Relaxed structures: Rb2In2As2O

In Rb2In2As2O, one O atom in 4 was replaced by N or S. All runs used one cell of 28 atoms, in which the atoms and the lattice relaxed.

Rb2In2As2O (C2/m), relaxed in optPBE-vdW (VASP):
{"group": "C2/m", "cell": {"a": 13.276, "b": 4.362, "c": 8.1, "beta": 121.37}, "sites": [["As", "4i", 0.1908, 0, 0.735], ["In", "4i", 0.1784, 0, 0.0697], ["O", "2a", 0, 0, 0], ["Rb", "4i", 0.0538, 0.5, 0.3061]]}

N substituting for O in Rb2In2As2O (C2/m), 1 in 4, spin-polarized, relaxed in r2SCAN (VASP):
{"group": "C2/m", "cell": {"a": 16.256, "b": 8.595, "c": 13.136, "beta": 121.32}, "sites": [["As", "4i", 0.1289, 0, 0.8032], ["As", "4i", 0.1292, 0.5, 0.8076], ["As", "8j", 0.1285, 0.2505, 0.3073], ["In", "4i", 0.0331, 0.5, 0.1767], ["In", "4i", 0.0335, 0, 0.1786], ["In", "8j", 0.0341, 0.2508, 0.677], ["N", "2a", 0, 0, 0], ["O", "2b", 0, 0.5, 0], ["O", "4h", 0, 0.2535, 0.5], ["Rb", "4i", 0.1539, 0, 0.5527], ["Rb", "4i", 0.1546, 0.5, 0.5551], ["Rb", "8j", 0.1581, 0.2519, 0.0566]]}

N substituting for O in Rb2In2As2O (C2/m), 1 in 4, spin-polarized, relaxed in PBEsol (VASP) (doubtful):
{"group": "C2/m", "cell": {"a": 16.1, "b": 8.444, "c": 13.117, "beta": 121.19}, "sites": [["As", "4i", 0.1306, 0, 0.8061], ["As", "4i", 0.1312, 0.5, 0.8097], ["As", "8j", 0.1313, 0.2506, 0.3114], ["In", "4i", 0.0323, 0, 0.1725], ["In", "4i", 0.0328, 0.5, 0.1767], ["In", "8j", 0.0326, 0.2503, 0.6766], ["N", "2a", 0, 0, 0], ["O", "2b", 0, 0.5, 0], ["O", "4h", 0, 0.2528, 0.5], ["Rb", "4i", 0.1526, 0, 0.5534], ["Rb", "4i", 0.1536, 0.5, 0.5566], ["Rb", "8j", 0.1543, 0.2502, 0.0562]]}

N substituting for O in Rb2In2As2O (C2/m), 1 in 4, spin-polarized, relaxed in optPBE-vdW (VASP):
{"group": "C2/m", "cell": {"a": 16.278, "b": 8.695, "c": 13.347, "beta": 121.53}, "sites": [["As", "4i", 0.1313, 0, 0.8063], ["As", "4i", 0.1319, 0.5, 0.8097], ["As", "8j", 0.1319, 0.25, 0.3106], ["In", "4i", 0.0341, 0, 0.1751], ["In", "4i", 0.0344, 0.5, 0.1776], ["In", "8j", 0.0344, 0.2505, 0.6775], ["N", "2a", 0, 0, 0], ["O", "2b", 0, 0.5, 0], ["O", "4h", 0, 0.2523, 0.5], ["Rb", "4i", 0.1523, 0, 0.5528], ["Rb", "4i", 0.1533, 0.5, 0.5554], ["Rb", "8j", 0.1553, 0.2516, 0.056]]}

S substituting for O in Rb2In2As2O (C2/m), 1 in 4, relaxed in r2SCAN (VASP):
{"group": "C2/m", "cell": {"a": 16.322, "b": 8.621, "c": 13.402, "beta": 121.16}, "sites": [["As", "4i", 0.1237, 0, 0.7903], ["As", "4i", 0.1302, 0.5, 0.8085], ["As", "8j", 0.1304, 0.2605, 0.314], ["In", "4i", 0.031, 0.5, 0.1738], ["In", "4i", 0.0411, 0, 0.2059], ["In", "8j", 0.0328, 0.2583, 0.6729], ["O", "2b", 0, 0.5, 0], ["O", "4h", 0, 0.2638, 0.5], ["Rb", "4i", 0.1517, 0, 0.5498], ["Rb", "4i", 0.1581, 0.5, 0.5591], ["Rb", "8j", 0.1617, 0.2612, 0.0609], ["S", "2a", 0, 0, 0]]}

S substituting for O in Rb2In2As2O (C2/m), 1 in 4, relaxed in PBEsol (VASP):
{"group": "C2/m", "cell": {"a": 16.174, "b": 8.565, "c": 13.339, "beta": 121.57}, "sites": [["As", "4i", 0.1259, 0, 0.7932], ["As", "4i", 0.1327, 0.5, 0.8117], ["As", "8j", 0.1333, 0.2612, 0.3173], ["In", "4i", 0.0313, 0.5, 0.1748], ["In", "4i", 0.0419, 0, 0.2072], ["In", "8j", 0.0329, 0.2585, 0.674], ["O", "2b", 0, 0.5, 0], ["O", "4h", 0, 0.2635, 0.5], ["Rb", "4i", 0.1496, 0, 0.5501], ["Rb", "4i", 0.157, 0.5, 0.5598], ["Rb", "8j", 0.1602, 0.2613, 0.0612], ["S", "2a", 0, 0, 0]]}

S substituting for O in Rb2In2As2O (C2/m), 1 in 4, relaxed in optPBE-vdW (VASP):
{"group": "C2/m", "cell": {"a": 16.381, "b": 8.738, "c": 13.606, "beta": 121.47}, "sites": [["As", "4i", 0.1264, 0, 0.7937], ["As", "4i", 0.1331, 0.5, 0.811], ["As", "8j", 0.1339, 0.2606, 0.317], ["In", "4i", 0.0321, 0.5, 0.1749], ["In", "4i", 0.0426, 0, 0.207], ["In", "8j", 0.0335, 0.258, 0.6738], ["O", "2b", 0, 0.5, 0], ["O", "4h", 0, 0.262, 0.5], ["Rb", "4i", 0.1497, 0, 0.5504], ["Rb", "4i", 0.1569, 0.5, 0.559], ["Rb", "8j", 0.16, 0.2612, 0.0603], ["S", "2a", 0, 0, 0]]}
